Relaxed structures: Ag7Al3

One point defect at a time was put into Ag7Al3: Al vacancy (site 1 of 3); Al vacancy (site 3 of 3); Ag vacancy (site 5 of 7). The perfect cell has 30 atoms. Its lattice was held, and the atoms relaxed.

Ag7Al3 (P1), relaxed in r2SCAN:
30
Lattice="3.9905 4.0745 -0.0495 7.981 -4.0745 -0.0991 -2.0854 0 -10.2025" pbc="T T T"
Ag 7.882 -2.037 -10.282
Ag 5.887 -0.001 -10.292
Ag 9.877 -0.001 -10.342
Ag 3.892 -2.037 -10.232
Ag 1.896 -0.001 -10.242
Ag 3.892 2.037 -10.232
Ag 7.9 0 -8.158
Ag 5.905 -2.037 -8.123
Ag -0.081 0 -8.059
Ag 3.91 0 -8.108
Ag 1.915 2.037 -8.074
Ag 5.905 2.037 -8.123
Al 5.922 0.001 -6.162
Al 9.913 0.001 -6.212
Ag 7.921 -2.037 -6.069
Al 1.932 0.001 -6.113
Ag 3.931 -2.037 -6.02
Ag 3.931 2.038 -6.02
Al 5.937 -2.037 -4.09
Ag 3.94 0 -4.071
Ag 7.93 0 -4.12
Al 5.937 2.038 -4.09
Ag -0.051 0 -4.021
Al 1.947 2.038 -4.041
Ag 9.947 -0.001 -2.185
Ag 1.966 -0.001 -2.086
Ag 5.957 -0.001 -2.136
Al 3.965 -2.038 -1.98
Al 7.956 -2.038 -2.03
Al 3.965 2.036 -1.98

Ag7Al3 (P1), relaxed in PBEsol:
30
Lattice="3.9645 4.0204 -0.0508 7.929 -4.0204 -0.1017 -2.068 0 -10.1614" pbc="T T T"
Ag 9.816 -0.001 -10.298
Ag 3.87 -2.011 -10.184
Ag 7.835 -2.011 -10.235
Ag 1.887 -0.001 -10.196
Ag 5.852 -0.001 -10.247
Ag 3.87 2.01 -10.184
Ag 5.871 -2.01 -8.097
Ag 3.888 0 -8.092
Ag 7.853 0 -8.142
Ag 5.871 2.01 -8.097
Ag -0.076 0 -8.041
Ag 1.906 2.01 -8.046
Al 5.888 0 -6.182
Al 9.852 0 -6.232
Ag 7.874 -2.009 -6.053
Al 1.923 0 -6.131
Ag 3.91 -2.009 -6.002
Ag 3.91 2.011 -6.002
Al 5.899 -2.01 -4.077
Ag 3.913 0 -4.052
Ag 7.877 0 -4.102
Al 5.899 2.01 -4.077
Ag -0.052 0 -4.001
Al 1.934 2.01 -4.026
Ag 9.882 -0.001 -2.177
Ag 1.953 -0.001 -2.076
Ag 5.917 -0.001 -2.127
Al 7.904 -2.011 -1.984
Al 3.94 -2.011 -1.934
Al 3.94 2.01 -1.934

A neutral Al vacancy (site 1 of 3) in Ag7Al3 (P1), 30-atom cell, relaxed in r2SCAN:
29
Lattice="3.9905 4.0745 -0.0495 7.981 -4.0745 -0.0991 -2.0854 0 -10.2025" pbc="T T T"
Ag 7.881 -2.028 -10.268
Ag 9.878 0.005 -10.305
Ag 3.894 -2.05 -10.22
Ag 1.902 -0.01 -10.242
Ag 3.89 2.04 -10.218
Ag 5.916 -2.037 -8.12
Ag 3.911 -0.005 -8.098
Ag 7.922 0.004 -8.134
Ag 1.909 2.041 -8.072
Ag 5.907 2.032 -8.11
Ag -0.096 -0.001 -8.042
Al 5.992 -0.047 -6.16
Ag 7.925 -2.036 -6.077
Al 1.866 0.045 -6.111
Ag 3.945 -2.024 -6.024
Ag 3.918 2.026 -6.031
Al 5.952 -2.064 -4.117
Ag 3.928 0.005 -4.063
Ag 7.935 0.015 -4.115
Al 5.933 2.041 -4.104
Al 1.938 2.065 -4.071
Ag -0.051 -0.014 -4.021
Ag 9.954 -0.003 -2.203
Ag 1.967 0.009 -2.069
Ag 5.943 -0.01 -2.136
Al 3.968 -2.047 -1.985
Al 7.955 -2.043 -2.046
Al 3.956 2.05 -1.968
Ag 7.965 0.004 -0.109

A neutral Al vacancy (site 1 of 3) in Ag7Al3 (P1), 30-atom cell, relaxed in PBEsol:
29
Lattice="3.9645 4.0204 -0.0508 7.929 -4.0204 -0.1017 -2.068 0 -10.1614" pbc="T T T"
Ag 5.843 -0.002 -10.26
Ag 5.856 -4.013 -10.219
Ag 3.87 -2.027 -10.171
Ag 7.835 -1.998 -10.216
Ag 1.892 -0.005 -10.185
Ag 3.869 2.014 -10.167
Ag 5.875 -2.019 -8.088
Ag 3.889 -0.005 -8.08
Ag 7.872 -0.001 -8.117
Ag 5.871 2.004 -8.089
Ag -0.09 0.004 -8.021
Ag 1.906 2.024 -8.035
Al 5.941 -0.044 -6.186
Ag 7.875 -2.011 -6.067
Al 1.872 0.042 -6.134
Ag 3.913 -2.007 -6.009
Ag 3.907 2.01 -6.013
Al 5.905 -2.076 -4.141
Ag 3.904 0.005 -4.051
Ag 7.853 0.003 -4.093
Al 5.898 2.013 -4.086
Al 1.935 2.077 -4.093
Ag -0.022 -0.001 -3.993
Ag 9.886 -0.004 -2.197
Ag 1.969 0.016 -2.056
Ag 5.894 -0.016 -2.12
Al 7.903 -2.015 -2.004
Al 3.941 -2.022 -1.936
Al 3.933 2.024 -1.921

A neutral Al vacancy (site 3 of 3) in Ag7Al3 (P1), 30-atom cell, relaxed in r2SCAN:
29
Lattice="3.9905 4.0745 -0.0495 7.981 -4.0745 -0.0991 -2.0854 0 -10.2025" pbc="T T T"
Ag 3.893 -2.035 -10.264
Ag 7.866 -2.047 -10.271
Ag 5.888 -0.001 -10.288
Ag 9.877 -0.006 -10.322
Ag 1.892 0.012 -10.241
Ag 3.903 2.049 -10.247
Ag 7.899 -0.001 -8.16
Ag 5.898 -2.039 -8.105
Ag -0.073 -0.009 -8.05
Ag 3.906 0.006 -8.125
Ag 1.915 2.041 -8.062
Ag 5.915 2.033 -8.128
Al 9.899 0.027 -6.191
Ag 7.869 -2.045 -6.068
Al 1.945 -0.007 -6.109
Al 5.93 -0.026 -6.142
Ag 3.978 -2.029 -6.011
Ag 3.942 2.029 -6.025
Ag 3.937 0.008 -4.059
Ag 7.932 -0.004 -4.111
Al 6.006 1.989 -4.093
Al 1.883 2.086 -4.055
Ag -0.055 -0.008 -4.026
Ag 9.96 -0.004 -2.173
Al 7.888 -2.035 -2.065
Ag 1.953 0.012 -2.084
Ag 5.951 0.002 -2.127
Al 4.032 -2.04 -2.017
Al 3.955 2.041 -1.98

A neutral Al vacancy (site 3 of 3) in Ag7Al3 (P1), 30-atom cell, relaxed in PBEsol:
29
Lattice="3.9645 4.0204 -0.0508 7.929 -4.0204 -0.1017 -2.068 0 -10.1614" pbc="T T T"
Ag 9.815 -0.001 -10.285
Ag 3.868 -2.01 -10.208
Ag 7.818 -2.021 -10.223
Ag 1.888 0.009 -10.195
Ag 5.851 -0.004 -10.247
Ag 3.885 2.026 -10.198
Ag 5.863 -2.012 -8.074
Ag 3.884 0.001 -8.105
Ag 7.85 -0.002 -8.144
Ag 5.87 1.998 -8.101
Ag -0.068 -0.002 -8.036
Ag 1.917 2.022 -8.04
Al 9.845 0.062 -6.181
Ag 7.863 -2.012 -6.062
Al 5.888 -0.065 -6.131
Al 1.934 -0.003 -6.135
Ag 3.916 -2.013 -6.003
Ag 3.92 2.007 -6.007
Ag 7.88 -0.007 -4.093
Al 5.951 1.972 -4.082
Ag -0.062 0.003 -4.001
Ag 3.917 -0.001 -4.046
Al 1.889 2.049 -4.038
Ag 9.886 -0.022 -2.159
Ag 1.944 0.013 -2.074
Ag 5.916 0.019 -2.115
Al 4.021 -2.009 -1.996
Al 7.817 -2.01 -2.04
Al 3.934 2.012 -1.926

A neutral Ag vacancy (site 5 of 7) in Ag7Al3 (P1), 30-atom cell, relaxed in r2SCAN:
29
Lattice="3.9905 4.0745 -0.0495 7.981 -4.0745 -0.0991 -2.0854 0 -10.2025" pbc="T T T"
Ag 7.868 -2.046 -10.257
Ag 5.912 0.011 -10.278
Ag 9.86 -0.006 -10.318
Ag 3.911 -2.017 -10.249
Ag 1.889 -0.003 -10.242
Ag 3.886 2.027 -10.235
Ag 5.955 -2.026 -8.058
Ag 3.916 0.002 -8.091
Ag 7.918 0.001 -8.116
Ag 5.912 2.043 -8.118
Ag -0.103 -0.002 -8.02
Ag 1.862 2.02 -8.021
Al 5.935 0.005 -6.15
Al 9.91 -0.005 -6.181
Al 1.921 -0.003 -6.105
Ag 3.96 -2.05 -5.992
Ag 3.902 2.057 -5.999
Ag 7.922 -0.156 -4.232
Al 5.943 -2.049 -4.115
Ag -0.034 0.147 -4.12
Al 1.944 2.046 -4.075
Al 5.935 2.037 -4.081
Ag 3.935 0.004 -4.047
Ag 9.947 -0.005 -2.22
Al 7.963 -2.039 -2.07
Ag 1.922 -0.017 -2.08
Ag 6.005 0.021 -2.148
Al 3.993 -2.032 -2.007
Al 3.927 2.035 -1.991

A neutral Ag vacancy (site 5 of 7) in Ag7Al3 (P1), 30-atom cell, relaxed in PBEsol:
29
Lattice="3.9645 4.0204 -0.0508 7.929 -4.0204 -0.1017 -2.068 0 -10.1614" pbc="T T T"
Ag 9.801 -0.005 -10.281
Ag 3.886 -1.99 -10.197
Ag 7.82 -2.018 -10.213
Ag 1.882 -0.002 -10.188
Ag 5.873 0.01 -10.236
Ag 3.866 2.002 -10.179
Ag 3.895 0.002 -8.068
Ag 7.866 -0.002 -8.115
Ag 5.878 2.014 -8.088
Ag 5.909 -2.004 -8.046
Ag -0.094 0.002 -8.008
Ag 1.865 2 -8.005
Al 5.913 -0.015 -6.175
Al 9.846 -0.006 -6.21
Al 1.9 0.018 -6.127
Ag 3.932 -2.033 -5.979
Ag 3.887 2.037 -5.982
Ag 7.87 -0.177 -4.214
Al 5.879 -2.025 -4.093
Ag -0.031 0.169 -4.1
Al 1.96 2.024 -4.05
Al 5.899 2.008 -4.076
Ag 3.909 0.001 -4.033
Ag 9.882 -0.003 -2.211
Ag 1.912 -0.023 -2.068
Ag 5.963 0.029 -2.138
Al 7.909 -2.011 -2.014
Al 3.965 -1.999 -1.944
Al 3.905 2.002 -1.93
